Crystal record: HgIn4As4Se (R3m)

The starting structure is a calculated one, made by putting other elements into a structure from the Materials Project or the Crystallography Open Database and relaxing it with the learned potential PET-OMat.

Method
Our DFT code relaxed the cell in r2SCAN, with our DFT code's soft PAW datasets, plane waves to 500 eV, Gaussian smearing of 0.02 eV. A copy was also relaxed with PBEsol (our DFT code), the machine-learned potential PET-OMat-S and SCAN+rVV10 (VASP).

Computing times, on virtual CPUs of a shared AMD EPYC server
Method | k-points | One run
r2SCAN (our DFT code) | 7×7×7 | 2.2 min on 2 CPUs
r2SCAN (VASP) | 7×7×7 | not given
PBEsol (our DFT code) | 7×7×7 | 2.6 min on 1 CPU
r2SCAN+SOC (our DFT code) | 7×7×7 | 3.1 min on 4 CPUs
SCAN+rVV10 (VASP) | 7×7×7 | not given
HSE06 (our DFT code) | 3×3×3 | 87 s on 2 CPUs
PET-OMat-S | n/a | under 1 s on 1 CPU
One run is the wall time to compute the 10-atom cell from scratch, at fixed geometry with those k-points, plus any analysis of its bands, orbitals and charges, which differs between methods. Semilocal runs correct the energies, forces and stresses of HSE06 (our DFT code) for a coarse k-mesh, and a single run's time leaves them out.

SCAN+rVV10 is the meta-GGA SCAN with nonlocal correlation for dispersion forces.

Structure
The crystal is trigonal (R3m). Its primitive cell in JSON:
{"lattice_angstrom": [[4.3266, 0.0, 0.0], [-2.1633, -3.7469, 0.0], [0.0, 2.4979, -17.7127]], "species": ["As", "As", "As", "As", "Se", "In", "In", "In", "In", "Hg"], "fractional": [[0.0485, 0.0971, 0.1456], [0.2473, 0.4945, 0.7418], [0.4479, 0.8959, 0.3438], [0.8476, 0.6952, 0.5428], [0.6459, 0.2917, 0.9376], [0.1973, 0.3947, 0.592], [0.3979, 0.7959, 0.1938], [0.5967, 0.1933, 0.79], [0.7977, 0.5954, 0.393], [0.0002, 0.0004, 0.0006]]}

Hg has 1 As at 2.57 and 3 Se at 2.74 Å.

Properties
Property | r2SCAN | PBEsol | PET-OMat-S | SCAN+rVV10
Formation energy (eV/atom) | −0.373 | −0.204 | −0.234 | −0.287
Bulk modulus (GPa) | n/a | 55 | 47 | n/a
Shear modulus (GPa) | n/a | 24 | 23 | n/a

Stability
At 0 K, PBEsol finds no imaginary vibration at the zone centre.